Relaxed structures: ScAlN2

In ScAlN2, every Sc atom was replaced by Ga, Y or In. Each began in the structure of ScAlN2, and the atoms and the lattice relaxed within its symmetry.

GaAlN2 (C2/m), relaxed in r2SCAN:
{"group": "C2/m", "cell": {"a": 15.179, "b": 2.921, "c": 5.065, "beta": 109.44}, "sites": [["Al", "2a", 0, 0, 0], ["Al", "4i", 0.166, 0, 0.8338], ["Ga", "2d", 0, 0.5, 0.5], ["Ga", "4i", 0.1676, 0.5, 0.3331], ["N", "4i", 0.0829, 0.5, 0.9174], ["N", "4i", 0.0839, 0, 0.4163], ["N", "4i", 0.2479, 0.5, 0.759]]}

GaAlN2 (C2/m), relaxed in PBEsol:
{"group": "C2/m", "cell": {"a": 15.197, "b": 2.924, "c": 5.071, "beta": 109.44}, "sites": [["Al", "2a", 0, 0, 0], ["Al", "4i", 0.1657, 0, 0.8336], ["Ga", "2d", 0, 0.5, 0.5], ["Ga", "4i", 0.1678, 0.5, 0.3331], ["N", "4i", 0.0829, 0.5, 0.9174], ["N", "4i", 0.0839, 0, 0.4163], ["N", "4i", 0.2479, 0.5, 0.7591]]}

YAlN2 (C2/m), unstable to distortion according to a learned potential, relaxed in r2SCAN:
{"group": "C2/m", "cell": {"a": 16.837, "b": 3.219, "c": 5.668, "beta": 104.24}, "sites": [["Al", "2a", 0, 0, 0], ["Al", "4i", 0.188, 0, 0.5564], ["N", "4i", 0.0613, 0.5, 0.1847], ["N", "4i", 0.1003, 0, 0.7168], ["N", "4i", 0.2459, 0, 0.2918], ["Y", "2d", 0, 0.5, 0.5], ["Y", "4i", 0.1596, 0.5, 0.0063]]}

YAlN2 (C2/m), unstable to distortion according to a learned potential, relaxed in PBEsol:
{"group": "C2/m", "cell": {"a": 16.739, "b": 3.207, "c": 5.624, "beta": 105.9}, "sites": [["Al", "2a", 0, 0, 0], ["Al", "4i", 0.1837, 0, 0.5445], ["N", "4i", 0.0641, 0.5, 0.1914], ["N", "4i", 0.0985, 0, 0.7193], ["N", "4i", 0.2477, 0, 0.291], ["Y", "2d", 0, 0.5, 0.5], ["Y", "4i", 0.1617, 0.5, 0.0083]]}

InAlN2 (C2/m), unstable to distortion according to a learned potential, relaxed in r2SCAN:
{"group": "C2/m", "cell": {"a": 16.131, "b": 3.092, "c": 5.444, "beta": 109.63}, "sites": [["Al", "2a", 0, 0, 0], ["Al", "4i", 0.17, 0, 0.8359], ["In", "2d", 0, 0.5, 0.5], ["In", "4i", 0.1677, 0.5, 0.3291], ["N", "4i", 0.0767, 0.5, 0.9262], ["N", "4i", 0.0915, 0, 0.448], ["N", "4i", 0.2465, 0.5, 0.7862]]}

GaAlN2 (C2/m), held on the lattice of ScAlN2, relaxed in r2SCAN:
{"group": "C2/m", "cell": {"a": 15.761, "b": 3.034, "c": 5.286, "beta": 109.15}, "sites": [["Al", "2a", 0, 0, 0], ["Al", "4i", 0.1664, 0, 0.8344], ["Ga", "2d", 0, 0.5, 0.5], ["Ga", "4i", 0.1672, 0.5, 0.3328], ["N", "4i", 0.0827, 0.5, 0.9169], ["N", "4i", 0.084, 0, 0.4164], ["N", "4i", 0.2481, 0.5, 0.7595]]}

GaAlN2 (C2/m), held on the lattice of ScAlN2, relaxed in PBEsol:
{"group": "C2/m", "cell": {"a": 15.707, "b": 3.024, "c": 5.265, "beta": 109.05}, "sites": [["Al", "2a", 0, 0, 0], ["Al", "4i", 0.166, 0, 0.8339], ["Ga", "2d", 0, 0.5, 0.5], ["Ga", "4i", 0.1675, 0.5, 0.3329], ["N", "4i", 0.0827, 0.5, 0.9169], ["N", "4i", 0.084, 0, 0.4165], ["N", "4i", 0.2481, 0.5, 0.7594]]}
